Relaxed structures from a DFT study of Ga on Ce's site in CeO2 (Fm-3m)

They can include metastable forms and reference structures, such as a clean host or a free molecule. Learned potentials proposed many of the starting structures, and made any amorphous part.

A periodic cell (Ce38GaO78, charge +2, atomic moments summing to 0.9 μB), relaxed in r2SCAN:
117
Lattice="-8.1565 5.4377 8.1565 -8.1565 -8.1565 5.4377 8.1565 5.4377 8.1565" pbc="T T T"
O -1.302 -1.359 1.32
Ce -2.692 0.027 2.689
O 1.362 1.348 3.817
O -1.334 -1.349 4.047
O -4.037 -4.04 4.079
O -4.065 -1.341 4.068
O -4.07 1.364 4.071
O -1.36 1.372 4.132
Ce -5.309 -5.279 5.422
Ce -2.681 -2.673 5.436
Ce -5.43 -0.014 5.422
Ce 0.003 0.001 5.427
Ce 2.724 2.729 5.415
Ce -2.722 2.705 5.452
O -7.336 -7.147 5.609
O 1.358 1.358 6.686
O -6.768 -4.23 6.801
O -4.037 -4.035 6.792
O -6.793 -1.418 6.802
O -4.076 -1.347 6.798
O -1.345 -1.35 6.756
O -6.792 1.336 6.798
O -4.082 1.363 6.795
O -1.357 1.359 6.812
O -4.092 4.076 6.804
O -1.376 4.091 6.804
O 1.364 4.075 6.793
O 4.096 4.059 6.777
O -6.83 4.071 6.861
Ce -2.732 -0.005 8.142
Ce -0.007 2.736 8.129
Ce 2.716 5.432 8.148
Ce -8.265 -5.372 8.196
Ce -5.439 -2.711 8.184
Ce -8.155 0.001 8.163
Ce -5.419 2.687 8.166
Ga -8.167 4.632 8.181
O -1.35 -1.351 9.442
O 1.325 1.366 9.449
O -9.544 -4.069 9.518
O -6.829 -4.059 9.533
O -4.095 -4.088 9.503
O -4.077 -1.362 9.524
O -9.514 -1.349 9.52
O -6.794 -1.343 9.519
O -9.53 1.359 9.531
O -6.803 1.391 9.527
O -4.087 1.359 9.512
O -1.384 1.369 9.52
O -6.82 4.145 9.526
O -4.076 4.073 9.534
O -1.367 4.089 9.506
O 1.36 4.077 9.512
O 4.098 4.061 9.508
Ce -0.099 0.054 10.826
Ce -8.164 -2.702 10.891
Ce -2.696 -2.682 10.906
Ce -10.872 -0.004 10.86
Ce -5.434 -0.004 10.891
Ce -8.15 2.691 10.916
Ce -2.714 2.72 10.886
Ce 2.717 2.738 10.852
Ce -5.377 5.348 10.948
Ce -0.013 5.431 10.872
O -1.464 -1.204 12.088
O -9.567 -1.358 12.244
O -6.832 -1.362 12.241
O -4.119 -1.381 12.247
O -12.324 -1.338 12.221
O -4.065 1.347 12.239
O 1.399 1.322 12.199
O -1.332 1.427 12.235
O -4.067 4.063 12.248
O -1.352 4.101 12.24
O 1.364 4.058 12.228
O -1.354 6.809 12.233
O 1.361 6.777 12.232
O -6.79 1.345 12.257
O -9.499 1.363 12.251
O -6.767 4.053 12.288
O -4.066 6.774 12.258
O 1.264 -1.371 12.537
Ce -10.903 -2.715 13.596
Ce -8.171 -0.002 13.611
Ce -2.687 -0.024 13.585
Ce -5.427 2.683 13.632
Ce 0.007 2.724 13.586
Ce -2.705 5.443 13.616
Ce 0.001 8.134 13.576
O -4.089 -1.382 14.948
O -9.607 -1.357 14.958
O -6.831 -1.365 14.952
O -12.432 -1.337 14.969
O -4.072 1.346 14.968
O -9.501 1.366 14.985
O -6.795 1.352 14.973
O -1.349 1.426 14.953
O -6.799 4.074 15.036
O -4.08 4.075 14.959
O -1.349 4.112 14.955
O -4.093 6.79 14.968
O -1.363 6.826 14.957
O -1.299 9.565 15.014
O -1.378 -1.253 15.051
Ce -10.879 0.012 16.34
Ce -5.434 -0.027 16.304
Ce -8.159 2.709 16.333
Ce -2.728 2.739 16.303
Ce -5.446 5.434 16.323
Ce -2.755 8.141 16.309
O -6.784 1.339 17.693
O -9.523 1.355 17.707
O -4.093 1.356 17.689
O -4.078 4.055 17.664
O -4.103 6.776 17.679
O -6.789 4.072 17.855
Ce -5.406 2.644 18.996

A periodic cell (Ce19GaO40, charge -1), relaxed in r2SCAN:
60
Lattice="-2.7188 5.4377 8.1565 8.1565 5.4377 2.7188 -8.1565 5.4377 -2.7188" pbc="T T T"
Ga -7.702 5.647 -2.531
O -6.644 6.871 -1.318
Ce -2.682 2.652 -0.083
Ce -5.398 5.435 -0.005
Ce -2.702 8.166 -0.04
O -4.07 4.07 1.314
O 1.33 4.128 1.336
O 4.015 4.086 1.343
O -4.078 6.8 1.309
O 1.336 6.882 1.32
O -4.136 9.539 1.328
O 1.229 9.699 1.307
O -1.371 3.921 1.356
O -1.345 6.659 1.355
O -6.8 6.772 1.356
O 4.008 6.788 1.354
O -1.51 9.29 1.476
Ce 0.021 2.685 2.683
Ce -2.719 5.407 2.688
Ce 2.703 5.444 2.703
Ce -5.443 8.156 2.688
Ce -0.027 8.168 2.699
Ce -2.669 10.819 2.652
O 7.094 6.508 3.802
O -4.063 6.777 3.975
O -6.836 9.531 4.042
O 1.379 9.494 4.043
O -1.373 12.246 3.951
O -1.362 4.085 4.101
O 1.328 4.053 4.051
O -1.352 6.808 4.124
O 1.391 6.777 4.054
O 4.195 6.799 4.066
O -4.085 9.502 4.051
O -1.343 9.535 4.098
O -4.117 12.233 4.068
O -9.609 9.622 4.158
Ce -0.042 5.428 5.443
Ce -2.758 8.14 5.43
Ce 2.733 8.144 5.401
Ce -5.432 10.886 5.403
Ce 0 10.884 5.407
Ce -2.761 13.644 5.452
O -4.233 6.919 6.582
O 4.087 9.511 6.731
O -6.726 12.226 6.74
O -1.347 12.275 6.735
O 1.298 6.81 6.754
O -6.828 9.499 6.757
O -4.078 9.547 6.787
O -1.346 9.524 6.779
O 1.372 9.523 6.756
O -4.039 12.218 6.789
O 1.353 12.255 6.782
O -1.506 6.769 6.95
Ce 0.02 8.192 8.138
Ce -2.723 10.871 8.13
Ce 2.718 10.88 8.141
Ce -0.043 13.633 8.122
O 3.955 9.453 9.412

A periodic cell (Ce19GaO40, charge +3), relaxed in r2SCAN:
60
Lattice="-2.7188 5.4377 8.1565 8.1565 5.4377 2.7188 -8.1565 5.4377 -2.7188" pbc="T T T"
O -6.928 6.638 -1.58
O -4.351 4.056 -1.313
O -4.195 6.768 -1.327
Ce -5.53 5.436 0.016
Ce -0.033 5.446 0.007
Ce -2.895 7.967 0.024
Ce -2.735 2.685 0.075
O -0.539 9.892 0.618
O 0.691 9.277 1.121
O 1.392 4.014 1.329
O -6.847 6.773 1.282
O -1.345 4.142 1.361
O -4.176 6.709 1.385
O 1.404 6.732 1.417
O -1.415 6.875 1.394
O -3.921 9.461 1.379
O -4.074 4.035 1.474
Ce -0.044 2.682 2.673
Ce 2.747 5.392 2.712
Ce -5.465 8.161 2.723
Ce -2.752 5.394 2.772
Ce -2.805 10.981 2.788
Ce -0.027 7.956 2.867
O -1.408 9.464 3.902
O 1.346 9.468 3.988
O -1.358 3.995 4.086
O 1.425 4.044 4.058
O -1.42 6.698 4.081
O 1.334 6.746 4.133
O 3.981 6.764 4.075
O -4.139 6.857 4.101
O -6.836 9.466 4.09
O -4.139 9.583 4.094
O -9.565 9.835 4.115
O -4.065 12.298 4.084
O 6.608 6.9 4.241
O -1.39 12.2 4.179
Ce 0.03 5.403 5.434
Ce -2.767 8.216 5.399
Ce -0.029 10.871 5.399
Ce 2.702 8.152 5.474
Ce -5.493 10.857 5.451
Ce -2.685 13.604 5.481
O -1.207 7.055 6.631
O 1.33 9.537 6.741
O -1.442 9.663 6.728
O 1.41 6.784 6.839
O -4.201 9.434 6.805
O -4.164 12.178 6.776
O 1.309 12.227 6.774
O -1.4 12.359 6.844
O -3.873 6.624 6.878
O 4.074 9.559 7.053
O -3.776 14.667 7.583
Ga -2.307 5.935 7.72
Ce 0.024 8.209 8.119
Ce -0.026 13.578 8.126
Ce 2.679 10.962 8.151
O 1.477 9.498 9.482
O 1.425 12.249 9.494

A periodic cell (Ce19GaO40, charge +3), relaxed in HSE06:
60
Lattice="-2.7188 5.4377 8.1565 8.1565 5.4377 2.7188 -8.1565 5.4377 -2.7188" pbc="T T T"
O -4.291 6.823 -1.352
Ce -2.694 2.757 -0.096
Ce 0.008 5.46 0.024
Ce -2.741 8.132 0.037
Ga 0.023 9.951 0.026
Ce -5.37 5.343 0.072
O 0.374 0.984 0.508
O -0.832 1.521 1.054
O -6.779 6.819 1.139
O -4.056 6.747 1.349
O 1.348 6.726 1.346
O -1.313 9.518 1.333
O 1.428 3.98 1.408
O -4.096 4.067 1.361
O -1.359 4.115 1.411
O 4.01 6.818 1.354
O 1.356 9.448 1.369
O -4.066 9.476 1.376
O -1.349 6.815 1.488
Ce -2.701 5.447 2.746
Ce 2.783 5.464 2.719
Ce -5.407 8.144 2.708
Ce -2.729 10.803 2.747
Ce -0.004 2.88 2.833
Ce 0.033 8.119 2.798
O -4.02 6.812 3.996
O -1.369 9.525 4.047
O -1.396 12.255 3.963
O -1.316 4.087 4.129
O 1.367 4.116 4.137
O 1.506 6.801 4.067
O 4.34 6.776 4.082
O -6.778 9.528 4.1
O -4.074 9.525 4.091
O 1.363 9.509 4.108
O -4.148 12.228 4.106
O -9.505 9.589 4.15
O -1.276 6.821 4.367
Ce -2.799 8.229 5.443
Ce 2.764 8.162 5.449
Ce -0.006 10.89 5.393
Ce -2.744 13.578 5.417
Ce 0.076 5.394 5.465
Ce -5.473 10.905 5.45
O -4.282 7.009 6.566
O 1.373 12.259 6.709
O 1.242 6.835 6.79
O -6.757 9.526 6.809
O 4.128 9.508 6.816
O -4.04 9.614 6.819
O -1.268 9.58 6.753
O 1.438 9.562 6.795
O -1.385 12.281 6.751
O -4.172 12.266 6.85
O -1.811 7.155 7.593
Ce 0.166 8.367 8.144
Ce 2.792 10.935 8.147
Ce 0.036 13.561 8.142
O 1.46 9.566 9.523
O 4.176 9.518 9.564

A periodic cell (Ce19GaO40, charge +2, net moment 1 μB), relaxed in HSE06:
60
Lattice="-2.7188 5.4377 8.1565 8.1565 5.4377 2.7188 -8.1565 5.4377 -2.7188" pbc="T T T"
O -4.04 4.072 -1.337
O -4.274 6.813 -1.343
Ce -2.652 2.704 -0.001
Ce 0.011 5.455 0.021
Ga 0.03 10.024 0.045
Ce -5.351 5.325 0.083
Ce -2.736 8.149 0.051
O -6.798 6.77 1.083
O -1.293 9.52 1.327
O 1.417 3.94 1.371
O -4.061 4.066 1.399
O -1.331 4.158 1.366
O 1.37 6.744 1.391
O -4.063 6.762 1.368
O -4.053 9.493 1.367
O 1.36 9.502 1.384
O -1.355 6.833 1.471
Ce 2.748 5.455 2.736
Ce -5.424 8.166 2.688
Ce -2.681 10.931 2.689
Ce -0.108 2.775 2.762
Ce -2.703 5.463 2.758
Ce 0.012 8.121 2.804
O -4.051 6.838 4.016
O -1.37 9.55 4.033
O -1.334 4.084 4.098
O 1.352 4.079 4.12
O 1.39 6.758 4.094
O 4.084 6.778 4.063
O -9.518 9.487 4.147
O -6.797 9.543 4.093
O -4.106 9.543 4.083
O 1.375 9.474 4.132
O -4.098 12.257 4.091
O 6.743 6.945 4.226
O -1.365 12.254 4.159
O -1.325 6.816 4.292
Ce 0.067 5.374 5.426
Ce -2.822 8.281 5.38
Ce -5.471 10.904 5.45
Ce -0.01 10.887 5.419
Ce 2.749 8.148 5.462
Ce -2.738 13.589 5.457
O -4.167 7.012 6.646
O 1.368 12.28 6.69
O 1.302 6.844 6.794
O -1.303 9.502 6.764
O -4.043 9.639 6.797
O 1.42 9.582 6.829
O -1.378 12.214 6.839
O -4.164 12.3 6.839
O 4.117 9.541 6.852
O -1.417 6.784 7.161
Ce 0.182 8.368 8.152
Ce 2.821 10.961 8.189
Ce 0.045 13.555 8.159
O -1.876 6.426 8.326
O 1.46 9.552 9.529
O 1.343 12.228 9.492
O 4.174 9.572 9.588

A periodic cell (Ce19GaO40, charge +1), relaxed in HSE06:
60
Lattice="-2.7188 5.4377 8.1565 8.1565 5.4377 2.7188 -8.1565 5.4377 -2.7188" pbc="T T T"
O -4.033 4.055 -1.329
O -4.268 6.794 -1.338
Ce -2.66 2.699 0.013
Ce 0.01 5.457 0.027
Ce -2.721 8.185 0.037
Ga 0.088 10.188 0.037
Ce -5.348 5.331 0.073
O -6.793 6.777 1.065
O -1.258 9.59 1.315
O 1.404 3.927 1.387
O -4.06 4.071 1.401
O -1.336 4.19 1.387
O 1.351 6.735 1.404
O -4.062 6.777 1.378
O -1.363 6.875 1.437
O -4.041 9.5 1.375
O 1.377 9.496 1.393
Ce 2.732 5.441 2.737
Ce -5.42 8.17 2.699
Ce -2.672 10.933 2.709
Ce -0.11 2.792 2.778
Ce -2.708 5.489 2.762
Ce 0.009 8.146 2.787
O -4.059 6.827 4.034
O -1.362 9.548 4.05
O -1.351 4.093 4.116
O 1.359 4.086 4.134
O 1.374 6.778 4.108
O 4.064 6.774 4.062
O -9.5 9.489 4.145
O -6.795 9.53 4.107
O -4.109 9.533 4.096
O 1.384 9.49 4.133
O -4.068 12.25 4.091
O -1.335 6.817 4.208
O -1.349 12.26 4.192
O 6.7 6.984 4.278
Ce -2.798 8.229 5.436
Ce -0.009 10.88 5.429
Ce 0.044 5.405 5.468
Ce 2.746 8.144 5.465
Ce -5.453 10.888 5.454
Ce -2.736 13.605 5.476
O -4.222 7.005 6.657
O 1.367 12.259 6.694
O 1.368 6.817 6.811
O -1.324 9.544 6.785
O 1.377 9.536 6.824
O -4.042 9.629 6.816
O -4.159 12.308 6.829
O -1.387 6.815 6.887
O 4.093 9.535 6.854
O -1.38 12.234 6.859
Ce 0.092 8.261 8.127
O -1.794 6.503 8.228
Ce 2.785 10.93 8.192
Ce 0.031 13.563 8.17
O 1.443 9.522 9.523
O 1.313 12.209 9.496
O 4.196 9.605 9.596

A periodic cell (Ce19GaO40, net moment 1 μB), relaxed in HSE06:
60
Lattice="-2.7188 5.4377 8.1565 8.1565 5.4377 2.7188 -8.1565 5.4377 -2.7188" pbc="T T T"
O -7.363 6.464 -1.638
O -4.316 6.855 -1.327
Ce -2.666 2.689 0.006
Ce -0.004 5.439 0.014
Ce -2.736 8.158 -0.011
Ce -5.399 5.343 0.063
O -1.226 9.689 1.116
O -6.76 6.871 1.25
O -4.08 4.001 1.322
O 1.341 3.908 1.363
O -1.364 4.212 1.404
O 4.019 4.169 1.395
O 1.374 6.644 1.369
O -4.067 6.721 1.417
O -1.344 6.933 1.35
O -4.006 9.442 1.392
O 1.587 9.282 1.583
Ce 2.73 5.423 2.742
Ce -2.713 5.474 2.735
Ce -5.435 8.168 2.727
Ce 0.041 8.166 2.702
Ce -2.673 10.892 2.709
Ce -0.037 2.777 2.791
O -1.366 6.742 4.032
O -1.375 9.471 3.977
O 1.402 4.154 4.103
O 4.108 6.721 4.07
O 1.364 6.872 4.093
O -6.904 9.478 4.082
O -4.126 9.583 4.083
O -1.33 12.189 4.148
O -4.022 12.298 4.072
O -1.33 4.04 4.184
O -4.084 6.877 4.155
O 6.784 6.979 4.228
O 1.36 9.595 4.184
O -9.761 9.768 4.276
Ce -2.673 8.147 5.435
Ce -5.439 10.846 5.427
Ce 0.015 10.927 5.438
Ce -0.019 5.501 5.485
Ce 2.747 8.146 5.454
Ce -2.747 13.611 5.471
O -1.141 7.074 6.614
O 4.103 9.597 6.729
O 1.362 12.201 6.738
O 1.457 6.749 6.82
O -4.016 9.327 6.822
O -6.686 9.584 6.796
O -1.34 9.701 6.776
O -4.151 12.065 6.821
O -1.382 12.408 6.841
O -3.931 6.502 6.931
O 1.384 9.469 6.852
Ce 0.016 8.228 8.095
Ce 2.743 10.86 8.175
Ce -0.007 13.621 8.201
O 3.873 9.261 9.33
O 1.431 12.312 9.495
Ga 5.25 10.734 10.747

A periodic cell (Ce19GaO40, charge -1), relaxed in HSE06:
60
Lattice="-2.7188 5.4377 8.1565 8.1565 5.4377 2.7188 -8.1565 5.4377 -2.7188" pbc="T T T"
O -7.011 6.528 -1.578
O -4.171 6.866 -1.324
Ga 0.002 0.002 0
Ce -2.694 2.699 0.022
Ce -5.456 5.401 -0.031
Ce 0.001 5.437 0.002
Ce -2.718 8.174 -0.029
O -1.139 9.788 1.143
O -6.769 6.856 1.248
O -4.098 4.015 1.299
O -1.351 6.977 1.327
O 1.329 3.901 1.353
O -1.363 4.25 1.376
O 4.001 4.155 1.404
O 1.375 6.626 1.366
O -4.083 6.746 1.425
O -3.963 9.459 1.386
O 1.589 9.245 1.587
Ce -0.03 2.702 2.716
Ce 2.712 5.411 2.733
Ce -2.732 5.465 2.71
Ce -5.434 8.156 2.717
Ce 0.023 8.177 2.698
Ce -2.689 10.915 2.702
O -1.403 6.722 4
O -1.393 9.449 3.984
O 1.428 4.128 4.085
O 3.984 6.727 4.057
O 1.302 6.862 4.098
O -6.907 9.455 4.051
O -4.146 9.568 4.074
O -4.019 12.299 4.061
O -1.324 4.012 4.173
O -4.104 6.857 4.19
O 1.337 9.588 4.174
O -1.315 12.161 4.158
O 6.571 7.067 4.309
O -9.733 9.787 4.295
Ce -2.689 8.141 5.442
Ce 2.72 8.158 5.439
Ce -5.431 10.848 5.427
Ce 0.014 10.904 5.446
Ce -0.025 5.477 5.457
Ce -2.739 13.616 5.461
O -1.131 7.069 6.565
O 4.101 9.588 6.704
O 1.366 12.187 6.732
O 1.456 6.727 6.821
O -4.045 9.34 6.806
O -6.717 9.591 6.754
O -1.354 9.688 6.782
O -4.093 12.065 6.794
O -1.367 12.414 6.83
O 1.381 9.454 6.857
O -3.86 6.527 7.016
Ce -0.022 8.137 8.136
Ce 2.74 10.839 8.186
Ce -0.004 13.612 8.19
O 3.849 9.246 9.293
O 1.454 12.303 9.482

A periodic cell (Ce19GaO40, net moment 1 μB), relaxed in HSE06:
60
Lattice="-2.7188 5.4377 8.1565 8.1565 5.4377 2.7188 -8.1565 5.4377 -2.7188" pbc="T T T"
O -6.989 6.554 -1.601
O -4.178 6.825 -1.322
Ce -2.698 2.707 0.04
Ce -5.48 5.373 -0.016
Ce -0.011 5.433 -0.003
Ce -2.789 8.098 -0.035
O -1.059 9.856 0.807
O 1.318 3.909 1.337
O -6.798 6.821 1.251
O -1.36 6.966 1.341
O -4.093 4.015 1.36
O 4.008 4.11 1.393
O -1.366 4.229 1.373
O 1.381 6.616 1.381
O -4.098 6.732 1.41
O -3.957 9.452 1.396
O 1.555 9.239 1.585
Ce -0.039 2.692 2.715
Ce -2.735 5.449 2.732
Ce 2.725 5.385 2.735
Ce -5.442 8.142 2.723
Ce 0.064 8.088 2.74
Ce -2.776 10.969 2.755
O -1.39 9.47 3.846
O -1.393 6.719 4.022
O -1.33 4.013 4.149
O 1.43 4.097 4.082
O 3.975 6.729 4.075
O 1.305 6.829 4.1
O -6.877 9.45 4.073
O -4.141 9.575 4.092
O -4.038 12.296 4.076
O -4.105 6.855 4.155
O 1.338 9.551 4.184
O -9.657 9.795 4.226
O -1.352 12.178 4.195
O 6.573 7.034 4.313
Ce -2.705 8.153 5.421
Ce -5.453 10.841 5.444
Ce 0.012 10.902 5.436
Ce -0.013 5.452 5.46
Ce 2.706 8.163 5.468
Ce -2.722 13.625 5.492
O -1.181 7.033 6.6
O -1.375 9.67 6.726
O 1.358 12.182 6.748
O 1.427 6.732 6.825
O -4.061 9.385 6.811
O -6.739 9.56 6.788
O 4.091 9.576 6.818
O -4.118 12.104 6.794
O -3.842 6.629 6.939
O 1.372 9.466 6.859
O -1.382 12.411 6.862
Ga -2.577 5.593 7.963
Ce -0.03 8.136 8.131
Ce 2.732 10.853 8.201
Ce 0.005 13.602 8.203
O 3.923 9.332 9.493
O 1.458 12.269 9.498

A periodic cell (Ce19GaO40, charge +3), relaxed in DD-RSH-CAM:
60
Lattice="-2.7188 5.4377 8.1565 8.1565 5.4377 2.7188 -8.1565 5.4377 -2.7188" pbc="T T T"
O -4.287 6.814 -1.353
O -4.04 4.076 -1.329
Ce -2.686 2.753 -0.116
Ce 0.003 5.457 0.025
Ce -2.739 8.142 0.042
Ga 0.026 9.951 0.024
Ce -5.355 5.335 0.1
O 0.374 0.979 0.464
O -0.78 1.55 1.031
O -6.773 6.83 1.131
O 1.342 6.72 1.344
O -4.05 6.753 1.346
O 4.004 6.811 1.349
O -1.323 9.524 1.325
O 1.438 3.981 1.425
O -4.1 4.077 1.38
O -1.369 4.12 1.398
O 1.344 9.437 1.367
O -4.088 9.483 1.375
O -1.346 6.822 1.494
Ce -2.701 5.456 2.742
Ce 2.784 5.48 2.711
Ce -5.414 8.131 2.706
Ce -0.014 2.894 2.846
Ce 0.031 8.123 2.803
Ce -2.741 10.791 2.756
O -4.022 6.819 3.989
O -1.364 9.514 4.043
O -1.399 12.244 3.961
O -1.326 4.08 4.122
O 1.518 6.814 4.062
O 4.363 6.786 4.078
O -6.762 9.505 4.121
O -4.065 9.528 4.084
O 1.359 9.521 4.113
O -9.499 9.592 4.145
O -4.154 12.231 4.114
O 1.35 4.128 4.154
O -1.273 6.812 4.383
Ce -2.801 8.226 5.443
Ce -0.024 10.88 5.392
Ce -2.754 13.578 5.422
Ce 0.086 5.386 5.475
Ce 2.762 8.162 5.453
Ce -5.484 10.907 5.464
O -4.287 7.011 6.558
O 1.373 12.236 6.709
O 1.236 6.826 6.79
O 1.431 9.542 6.79
O 4.119 9.522 6.823
O -4.046 9.618 6.802
O -1.278 9.586 6.75
O -1.388 12.287 6.753
O -4.167 12.263 6.865
O -1.801 7.166 7.583
Ce 0.172 8.374 8.145
Ce 2.803 10.936 8.147
Ce 0.027 13.551 8.138
O 1.471 9.563 9.514
O 4.186 9.51 9.563

A periodic cell (Ce19GaO40, charge +2, net moment 1 μB), relaxed in DD-RSH-CAM:
60
Lattice="-2.7188 5.4377 8.1565 8.1565 5.4377 2.7188 -8.1565 5.4377 -2.7188" pbc="T T T"
O -4.04 4.063 -1.329
O -4.271 6.808 -1.345
Ce -2.646 2.703 -0.005
Ce 0.012 5.449 0.023
Ga 0.039 10.01 0.035
Ce -5.343 5.321 0.093
Ce -2.734 8.158 0.055
O -6.797 6.779 1.066
O -1.29 9.516 1.31
O 1.409 3.932 1.374
O -4.068 4.087 1.407
O -1.343 4.16 1.361
O 1.368 6.74 1.395
O -4.059 6.776 1.367
O -4.053 9.51 1.373
O 1.356 9.49 1.38
O -1.351 6.832 1.472
Ce 2.747 5.474 2.733
Ce -5.426 8.163 2.688
Ce -2.675 10.937 2.679
Ce -0.121 2.785 2.769
Ce -2.702 5.473 2.759
Ce 0.009 8.128 2.805
O -4.051 6.83 4.015
O -1.373 9.556 4.015
O -1.331 4.082 4.091
O 1.356 4.093 4.133
O 1.384 6.769 4.092
O 4.075 6.794 4.054
O -9.519 9.477 4.137
O -6.795 9.538 4.105
O -4.116 9.527 4.088
O 1.374 9.482 4.138
O -4.096 12.242 4.088
O 6.724 6.954 4.244
O -1.365 12.256 4.17
O -1.325 6.819 4.298
Ce 0.086 5.37 5.421
Ce -2.83 8.289 5.372
Ce -0.02 10.887 5.417
Ce 2.749 8.142 5.462
Ce -5.477 10.893 5.464
Ce -2.746 13.58 5.462
O -4.174 7.02 6.642
O 1.366 12.275 6.686
O 1.308 6.841 6.792
O -1.299 9.5 6.75
O -4.044 9.643 6.798
O 1.422 9.573 6.834
O -1.376 12.209 6.847
O -4.159 12.301 6.841
O 4.12 9.53 6.851
O -1.402 6.78 7.175
Ce 0.193 8.38 8.156
Ce 2.833 10.959 8.192
Ce 0.045 13.548 8.16
O -1.881 6.411 8.313
O 1.462 9.552 9.534
O 1.346 12.221 9.488
O 4.176 9.574 9.582

A periodic cell (Ce19GaO40, charge +1), relaxed in DD-RSH-CAM:
60
Lattice="-2.7188 5.4377 8.1565 8.1565 5.4377 2.7188 -8.1565 5.4377 -2.7188" pbc="T T T"
O -4.027 4.056 -1.323
O -4.267 6.794 -1.337
Ce -2.659 2.7 0.01
Ce 0.008 5.457 0.026
Ce -2.712 8.199 0.04
Ce -5.342 5.334 0.086
O -6.793 6.789 1.052
O -1.253 9.59 1.303
O 1.395 3.919 1.384
O -4.074 4.09 1.402
O -1.345 4.192 1.377
O 1.352 6.728 1.412
O -4.056 6.793 1.378
O -1.361 6.877 1.436
O -4.03 9.515 1.384
O 1.382 9.483 1.39
Ce 2.732 5.452 2.739
Ce -5.415 8.174 2.705
Ce -2.668 10.941 2.704
Ce -0.117 2.797 2.784
Ce -2.708 5.497 2.758
Ce 0.003 8.149 2.787
O -4.057 6.819 4.036
O -1.375 9.547 4.035
O -1.341 4.09 4.104
O 1.368 4.096 4.145
O 1.369 6.787 4.108
O 4.055 6.788 4.054
O -9.502 9.482 4.136
O -6.799 9.521 4.118
O -4.12 9.519 4.106
O 1.371 9.5 4.139
O -4.063 12.243 4.083
O -1.34 6.815 4.208
O -1.347 12.255 4.202
O 6.686 6.989 4.288
Ce -2.81 8.222 5.438
Ce -0.021 10.876 5.432
Ce 0.053 5.402 5.468
Ce 2.74 8.145 5.468
Ce -5.456 10.881 5.459
Ce -2.737 13.602 5.475
O -4.23 7.009 6.657
O 1.368 12.249 6.687
O 1.374 6.806 6.81
O -1.329 9.547 6.775
O 1.372 9.523 6.835
O -4.041 9.629 6.819
O -4.154 12.309 6.827
O -1.377 6.815 6.879
O 4.092 9.531 6.856
O -1.378 12.236 6.871
Ce 0.097 8.262 8.13
O -1.781 6.489 8.212
Ce 2.793 10.929 8.199
Ce 0.034 13.559 8.171
Ga -2.616 15.614 8.185
O 1.443 9.523 9.526
O 1.311 12.205 9.495
O 4.197 9.605 9.59

A periodic cell (Ce19GaO40, net moment 1 μB), relaxed in DD-RSH-CAM:
60
Lattice="-2.7188 5.4377 8.1565 8.1565 5.4377 2.7188 -8.1565 5.4377 -2.7188" pbc="T T T"
O -7.072 6.527 -1.535
O -4.203 6.912 -1.3
Ce -2.772 2.76 -0.085
Ce -5.477 5.399 -0.016
Ce -0.012 5.439 0.013
Ce -2.718 8.182 -0.032
O -1.166 9.833 1.167
O -4.131 3.991 1.252
O -6.75 6.895 1.261
O -1.344 6.999 1.326
O 1.342 3.894 1.366
O -1.378 4.224 1.399
O 4.016 4.212 1.424
O 1.368 6.605 1.36
O -3.966 9.419 1.408
O -4.077 6.713 1.457
O 1.586 9.226 1.604
Ce 2.726 5.437 2.737
Ce -2.726 5.462 2.709
Ce -5.435 8.133 2.743
Ce 0.024 8.162 2.713
Ce -2.735 10.815 2.743
Ce 0.072 2.749 2.78
O -1.401 6.673 4.014
O -6.922 9.431 4.042
O -1.431 9.394 3.997
O 1.442 4.154 4.076
O 4.035 6.714 4.066
O 1.311 6.89 4.102
O -4.159 9.587 4.072
O -1.318 12.123 4.097
O -4.011 12.305 4.063
O -1.281 3.967 4.203
O -4.113 6.876 4.23
O 6.637 7.025 4.228
O 1.315 9.622 4.189
O -9.723 9.799 4.314
Ce 2.725 8.157 5.434
Ce -5.434 10.879 5.417
Ce -2.737 13.602 5.437
Ce -0.029 5.477 5.476
Ce -2.687 8.111 5.465
Ce -0.001 10.905 5.45
O -1.128 7.084 6.586
O -6.73 9.637 6.737
O 4.112 9.6 6.678
O 1.352 12.15 6.716
O 1.457 6.708 6.822
O -4.059 9.32 6.801
O -1.362 9.711 6.797
O -4.112 12.038 6.807
O -1.387 12.435 6.812
O 1.39 9.425 6.884
O -3.881 6.521 7.06
Ce -0.007 8.16 8.14
Ce 2.74 10.822 8.183
Ce -0.037 13.632 8.159
Ga -2.71 16.297 8.158
O 3.852 9.222 9.275
O 1.439 12.354 9.453

A periodic cell (Ce19GaO40, charge -1), relaxed in DD-RSH-CAM:
60
Lattice="-2.7188 5.4377 8.1565 8.1565 5.4377 2.7188 -8.1565 5.4377 -2.7188" pbc="T T T"
Ga -8.156 5.437 -2.718
O -7.008 6.496 -1.57
O -4.181 6.923 -1.301
Ce -2.709 2.708 0.013
Ce -5.467 5.407 -0.033
Ce 0.001 5.439 0.001
Ce -2.713 8.19 -0.028
O -1.148 9.818 1.149
O -6.761 6.903 1.236
O 1.321 3.856 1.346
O -4.112 3.972 1.281
O -1.345 7.019 1.32
O 4.007 4.217 1.411
O -1.365 4.29 1.374
O 1.374 6.587 1.367
O -4.085 6.705 1.439
O -3.954 9.412 1.395
O 1.594 9.212 1.604
Ce -0.028 2.687 2.715
Ce 2.705 5.415 2.739
Ce -2.737 5.463 2.705
Ce -5.437 8.158 2.719
Ce 0.013 8.169 2.71
Ce -2.684 10.908 2.688
O -1.409 6.66 4.008
O -6.919 9.411 4.043
O -1.417 9.391 3.975
O -3.998 12.343 4.044
O 1.438 4.172 4.087
O 3.977 6.68 4.054
O 1.281 6.905 4.115
O -4.157 9.61 4.071
O -1.302 3.954 4.183
O -4.113 6.903 4.202
O 1.334 9.635 4.181
O -1.308 12.097 4.151
O 6.555 7.103 4.311
O -9.724 9.817 4.294
Ce -2.69 8.124 5.444
Ce 2.72 8.158 5.439
Ce -5.421 10.851 5.419
Ce -2.729 13.607 5.447
Ce -0.032 5.47 5.469
Ce 0.021 10.901 5.453
O -1.116 7.101 6.565
O 4.104 9.636 6.696
O -6.724 9.655 6.747
O 1.368 12.143 6.719
O 1.462 6.679 6.823
O -4.038 9.296 6.811
O -1.352 9.726 6.785
O -4.091 12.026 6.791
O -1.372 12.457 6.837
O 1.395 9.409 6.877
O -3.862 6.497 7.008
Ce -0.008 8.144 8.146
Ce 2.75 10.844 8.189
Ce -0.005 13.628 8.185
O 3.847 9.213 9.273
O 1.465 12.361 9.46
